Relaxed structures: SnO2

In SnO2, one Sn atom in 8 was replaced by Al, Fe or In. All runs used one cell of 24 atoms, in which the atoms and the lattice relaxed.

Al substituting for Sn in SnO2 (P42/mnm), 1 in 8, spin-polarized, relaxed in PBE (VASP):
{"group": "Immm", "cell": {"a": 6.768, "b": 6.794, "c": 12.79}, "sites": [["Al", "2d", 0, 0.5, 0], ["O", "4g", 0, 0.205, 0], ["O", "4h", 0, 0.1962, 0.5], ["O", "8l", 0, 0.1935, 0.2498], ["O", "8m", 0.1885, 0.5, 0.1152], ["O", "8m", 0.1932, 0.5, 0.3731], ["Sn", "2b", 0, 0.5, 0.5], ["Sn", "4i", 0, 0, 0.1227], ["Sn", "4i", 0, 0, 0.376], ["Sn", "4j", 0, 0.5, 0.2438]]}

Fe substituting for Sn in SnO2 (P42/mnm), 1 in 8, spin-polarized, relaxed in PBE (VASP):
{"group": "Immm", "cell": {"a": 6.778, "b": 6.79, "c": 12.788}, "sites": [["Fe", "2d", 0, 0.5, 0], ["O", "4g", 0, 0.2021, 0], ["O", "4h", 0, 0.1961, 0.5], ["O", "8l", 0, 0.1927, 0.2511], ["O", "8m", 0.1848, 0.5, 0.1141], ["O", "8m", 0.1934, 0.5, 0.373], ["Sn", "2b", 0, 0.5, 0.5], ["Sn", "4i", 0, 0, 0.1237], ["Sn", "4i", 0, 0, 0.3772], ["Sn", "4j", 0, 0.5, 0.2455]]}

In substituting for Sn in SnO2 (P42/mnm), 1 in 8, spin-polarized, relaxed in PBE (VASP):
{"group": "Immm", "cell": {"a": 6.855, "b": 6.893, "c": 13.019}, "sites": [["In", "2d", 0, 0.5, 0], ["O", "4g", 0, 0.1891, 0], ["O", "4h", 0, 0.1927, 0.5], ["O", "8l", 0, 0.1938, 0.2484], ["O", "8m", 0.1923, 0.5, 0.3754], ["O", "8m", 0.1988, 0.5, 0.1306], ["Sn", "2b", 0, 0.5, 0.5], ["Sn", "4i", 0, 0, 0.1237], ["Sn", "4i", 0, 0, 0.3738], ["Sn", "4j", 0, 0.5, 0.25]]}
